Relaxed structures: Ti5V3Si8

A uniaxial stress strained Ti5V3Si8 along [001]. Positive strain is tensile. Indices refer to the conventional cell of the ordered crystal (Cmmm). The atoms and the rest of the lattice relaxed, so that the only stress is the imposed one.

Ti5V3Si8 (Cmmm), +1% uniaxial strain along [001], relaxed in r2SCAN (VASP):
{"group": "Cmmm", "cell": {"a": 8.407, "b": 14.915, "c": 3.532}, "sites": [["Si", "4i", 0, 0.1203, 0], ["Si", "4i", 0, 0.3773, 0], ["Si", "8q", 0.2462, 0.121, 0.5], ["Ti", "2c", 0, 0.5, 0.5], ["Ti", "4e", 0.25, 0.25, 0], ["Ti", "4j", 0, 0.2506, 0.5], ["V", "2d", 0, 0, 0.5], ["V", "4g", 0.245, 0, 0]]}

Ti5V3Si8 (Cmmm), +1% uniaxial strain along [001], relaxed in PBEsol (Quantum ESPRESSO):
{"group": "Cmmm", "cell": {"a": 8.35, "b": 14.879, "c": 3.502}, "sites": [["Si", "4i", 0, 0.1202, 0], ["Si", "4i", 0, 0.3771, 0], ["Si", "8q", 0.2466, 0.1211, 0.5], ["Ti", "2c", 0, 0.5, 0.5], ["Ti", "4e", 0.25, 0.25, 0], ["Ti", "4j", 0, 0.2504, 0.5], ["V", "2d", 0, 0, 0.5], ["V", "4g", 0.2462, 0, 0]]}

Ti5V3Si8 (Cmmm), +2% uniaxial strain along [001], relaxed in r2SCAN (VASP):
{"group": "Cmmm", "cell": {"a": 8.363, "b": 14.874, "c": 3.567}, "sites": [["Si", "4i", 0, 0.1204, 0], ["Si", "4i", 0, 0.3775, 0], ["Si", "8q", 0.2459, 0.121, 0.5], ["Ti", "2c", 0, 0.5, 0.5], ["Ti", "4e", 0.25, 0.25, 0], ["Ti", "4j", 0, 0.2509, 0.5], ["V", "2d", 0, 0, 0.5], ["V", "4g", 0.2447, 0, 0]]}

Ti5V3Si8 (Cmmm), +2% uniaxial strain along [001], relaxed in PBEsol (Quantum ESPRESSO):
{"group": "Cmmm", "cell": {"a": 8.315, "b": 14.826, "c": 3.537}, "sites": [["Si", "4i", 0, 0.1203, 0], ["Si", "4i", 0, 0.3773, 0], ["Si", "8q", 0.2464, 0.1211, 0.5], ["Ti", "2c", 0, 0.5, 0.5], ["Ti", "4e", 0.25, 0.25, 0], ["Ti", "4j", 0, 0.2506, 0.5], ["V", "2d", 0, 0, 0.5], ["V", "4g", 0.2457, 0, 0]]}

Ti5V3Si8 (Cmmm), +3% uniaxial strain along [001], relaxed in r2SCAN (VASP):
{"group": "Cmmm", "cell": {"a": 8.314, "b": 14.843, "c": 3.602}, "sites": [["Si", "4i", 0, 0.1205, 0], ["Si", "4i", 0, 0.3777, 0], ["Si", "8q", 0.2456, 0.1211, 0.5], ["Ti", "2c", 0, 0.5, 0.5], ["Ti", "4e", 0.25, 0.25, 0], ["Ti", "4j", 0, 0.2511, 0.5], ["V", "2d", 0, 0, 0.5], ["V", "4g", 0.2447, 0, 0]]}

Ti5V3Si8 (Cmmm), +3% uniaxial strain along [001], relaxed in PBEsol (Quantum ESPRESSO):
{"group": "Cmmm", "cell": {"a": 8.27, "b": 14.787, "c": 3.571}, "sites": [["Si", "4i", 0, 0.1205, 0], ["Si", "4i", 0, 0.3775, 0], ["Si", "8q", 0.2461, 0.1212, 0.5], ["Ti", "2c", 0, 0.5, 0.5], ["Ti", "4e", 0.25, 0.25, 0], ["Ti", "4j", 0, 0.2508, 0.5], ["V", "2d", 0, 0, 0.5], ["V", "4g", 0.2453, 0, 0]]}

Ti5V3Si8 (Cmmm), +3% uniaxial strain along [001], other dimensions held, relaxed in r2SCAN (VASP):
{"group": "Cmmm", "cell": {"a": 8.448, "b": 14.961, "c": 3.602}, "sites": [["Si", "4i", 0, 0.1203, 0], ["Si", "4i", 0, 0.3776, 0], ["Si", "8q", 0.2455, 0.1209, 0.5], ["Ti", "2c", 0, 0.5, 0.5], ["Ti", "4e", 0.25, 0.25, 0], ["Ti", "4j", 0, 0.2509, 0.5], ["V", "2d", 0, 0, 0.5], ["V", "4g", 0.2443, 0, 0]]}

Ti5V3Si8 (Cmmm), +3% uniaxial strain along [001], other dimensions held, relaxed in PBEsol (Quantum ESPRESSO):
{"group": "Cmmm", "cell": {"a": 8.38, "b": 14.938, "c": 3.571}, "sites": [["Si", "4i", 0, 0.1202, 0], ["Si", "4i", 0, 0.3774, 0], ["Si", "8q", 0.2461, 0.121, 0.5], ["Ti", "2c", 0, 0.5, 0.5], ["Ti", "4e", 0.25, 0.25, 0], ["Ti", "4j", 0, 0.2507, 0.5], ["V", "2d", 0, 0, 0.5], ["V", "4g", 0.2452, 0, 0]]}
